Relaxed structures: Al2Cu

In Al2Cu, one Cu atom in 9 was replaced by Mn or Fe. All runs used one cell of 27 atoms, in which the atoms and the lattice relaxed.

Mn substituting for Cu in Al2Cu (P-3m1), 1 in 9, spin-polarized, relaxed in r2SCAN (VASP):
{"group": "R-3m", "cell": {"a": 8.451, "c": 18.757}, "sites": [["Al", "18h", 0.1093, 0.5547, 0.5592], ["Al", "18h", 0.11, 0.555, 0.2275], ["Al", "18h", 0.1111, 0.2221, 0.2283], ["Cu", "6c", 0, 0, 0.3343], ["Cu", "18f", 0, 0.3334, 0], ["Mn", "3a", 0, 0, 0]]}

Fe substituting for Cu in Al2Cu (P-3m1), 1 in 9, spin-polarized, relaxed in r2SCAN (VASP):
{"group": "R-3m", "cell": {"a": 8.443, "c": 18.646}, "sites": [["Al", "18h", 0.1101, 0.5551, 0.2275], ["Al", "18h", 0.1106, 0.2211, 0.895], ["Al", "18h", 0.111, 0.222, 0.227], ["Cu", "6c", 0, 0, 0.3336], ["Cu", "18f", 0, 0.3357, 0], ["Fe", "3a", 0, 0, 0]]}

Fe substituting for Cu in Al2Cu (P-3m1), 1 in 9, spin-polarized, relaxed in PBEsol (VASP):
{"group": "R-3m", "cell": {"a": 8.475, "c": 18.531}, "sites": [["Al", "18h", 0.1097, 0.2194, 0.8966], ["Al", "18h", 0.1102, 0.5551, 0.2279], ["Al", "18h", 0.111, 0.2221, 0.2272], ["Cu", "6c", 0, 0, 0.3335], ["Cu", "18f", 0, 0.3355, 0], ["Fe", "3a", 0, 0, 0]]}
